Relaxed structures: Li8Ge

In Li8Ge, every Ge atom was replaced by Ga, Sn or Pb. Each began in the structure of Li8Ge, and the atoms and the lattice relaxed within its symmetry.

Li8Ge (I4/mmm), relaxed in PBEsol (GPAW) (doubtful):
{"group": "I4/mmm", "cell": {"a": 8.469, "c": 4.428}, "sites": [["Ge", "2a", 0, 0, 0], ["Li", "8h", 0.152, 0.152, 0.5], ["Li", "8i", 0, 0.3172, 0]]}

Li8Ge (I4/mmm), relaxed in LDA (VASP):
{"group": "I4/mmm", "cell": {"a": 8.296, "c": 4.347}, "sites": [["Ge", "2a", 0, 0, 0], ["Li", "8h", 0.1518, 0.1518, 0.5], ["Li", "8i", 0, 0.317, 0]]}

Li8Ge (I4/mmm), relaxed in r2SCAN (GPAW):
{"group": "I4/mmm", "cell": {"a": 8.544, "c": 4.456}, "sites": [["Ge", "2a", 0, 0, 0], ["Li", "8h", 0.1508, 0.1508, 0.5], ["Li", "8i", 0, 0.3154, 0]]}

Li8Ge (I4/mmm), relaxed in mBEEF (VASP):
{"group": "I4/mmm", "cell": {"a": 8.385, "c": 4.336}, "sites": [["Ge", "2a", 0, 0, 0], ["Li", "8h", 0.1463, 0.1463, 0.5], ["Li", "8i", 0, 0.3192, 0]]}

Li8Ge (I4/mmm), relaxed in vdW-DF-C09 (SIESTA):
{"group": "I4/mmm", "cell": {"a": 8.458, "c": 4.449}, "sites": [["Ge", "2a", 0, 0, 0], ["Li", "8h", 0.1545, 0.1545, 0.5], ["Li", "8i", 0, 0.3206, 0]]}

Li8Ga (I4/mmm), relaxed in LDA (VASP):
{"group": "I4/mmm", "cell": {"a": 8.74, "c": 4.006}, "sites": [["Ga", "2a", 0, 0, 0], ["Li", "8h", 0.1569, 0.1569, 0.5], ["Li", "8i", 0, 0.3227, 0]]}

Li8Ga (I4/mmm), relaxed in r2SCAN (GPAW):
{"group": "I4/mmm", "cell": {"a": 9.02, "c": 4.129}, "sites": [["Ga", "2a", 0, 0, 0], ["Li", "8h", 0.1567, 0.1567, 0.5], ["Li", "8i", 0, 0.3226, 0]]}

Li8Ga (I4/mmm), relaxed in mBEEF (VASP):
{"group": "I4/mmm", "cell": {"a": 8.66, "c": 4.085}, "sites": [["Ga", "2a", 0, 0, 0], ["Li", "8h", 0.1593, 0.1593, 0.5], ["Li", "8i", 0, 0.3216, 0]]}

Li8Sn (I4/mmm), relaxed in PBEsol (GPAW):
{"group": "I4/mmm", "cell": {"a": 8.641, "c": 4.589}, "sites": [["Li", "8h", 0.156, 0.156, 0.5], ["Li", "8i", 0, 0.3259, 0], ["Sn", "2a", 0, 0, 0]]}

Li8Sn (I4/mmm), relaxed in LDA (VASP):
{"group": "I4/mmm", "cell": {"a": 8.475, "c": 4.522}, "sites": [["Li", "8h", 0.1563, 0.1563, 0.5], ["Li", "8i", 0, 0.3263, 0], ["Sn", "2a", 0, 0, 0]]}

Li8Sn (I4/mmm), relaxed in r2SCAN (GPAW):
{"group": "I4/mmm", "cell": {"a": 8.732, "c": 4.635}, "sites": [["Li", "8h", 0.155, 0.155, 0.5], ["Li", "8i", 0, 0.3245, 0], ["Sn", "2a", 0, 0, 0]]}

Li8Sn (I4/mmm), relaxed in mBEEF (VASP):
{"group": "I4/mmm", "cell": {"a": 8.459, "c": 4.532}, "sites": [["Li", "8h", 0.1593, 0.1593, 0.5], ["Li", "8i", 0, 0.3263, 0], ["Sn", "2a", 0, 0, 0]]}

Li8Pb (I4/mmm), relaxed in LDA (VASP):
{"group": "I4/mmm", "cell": {"a": 8.543, "c": 4.566}, "sites": [["Li", "8h", 0.1583, 0.1583, 0.5], ["Li", "8i", 0, 0.3288, 0], ["Pb", "2a", 0, 0, 0]]}

Li8Pb (I4/mmm), relaxed in r2SCAN (GPAW):
{"group": "I4/mmm", "cell": {"a": 8.786, "c": 4.681}, "sites": [["Li", "8h", 0.1566, 0.1566, 0.5], ["Li", "8i", 0, 0.3266, 0], ["Pb", "2a", 0, 0, 0]]}

Li8Pb (I4/mmm), relaxed in vdW-DF-C09 (SIESTA):
{"group": "I4/mmm", "cell": {"a": 8.717, "c": 4.648}, "sites": [["Li", "8h", 0.1609, 0.1609, 0.5], ["Li", "8i", 0, 0.3316, 0], ["Pb", "2a", 0, 0, 0]]}

Li8Pb (I4/mmm), held on the lattice of Li8Ge, relaxed in PBEsol (GPAW):
{"group": "I4/mmm", "cell": {"a": 8.47, "c": 4.428}, "sites": [["Li", "8h", 0.1601, 0.1601, 0.5], ["Li", "8i", 0, 0.3306, 0], ["Pb", "2a", 0, 0, 0]]}

Li8Pb (I4/mmm), held on the lattice of Li8Ge, relaxed in LDA (VASP):
{"group": "I4/mmm", "cell": {"a": 8.297, "c": 4.347}, "sites": [["Li", "8h", 0.1609, 0.1609, 0.5], ["Li", "8i", 0, 0.3313, 0], ["Pb", "2a", 0, 0, 0]]}

Li8Pb (I4/mmm), held on the lattice of Li8Ge, relaxed in r2SCAN (GPAW):
{"group": "I4/mmm", "cell": {"a": 8.545, "c": 4.455}, "sites": [["Li", "8h", 0.1588, 0.1588, 0.5], ["Li", "8i", 0, 0.3292, 0], ["Pb", "2a", 0, 0, 0]]}

Li8Pb (I4/mmm), held on the lattice of Li8Ge, relaxed in mBEEF (VASP):
{"group": "I4/mmm", "cell": {"a": 8.317, "c": 4.35}, "sites": [["Li", "8h", 0.1599, 0.1599, 0.5], ["Li", "8i", 0, 0.3334, 0], ["Pb", "2a", 0, 0, 0]]}
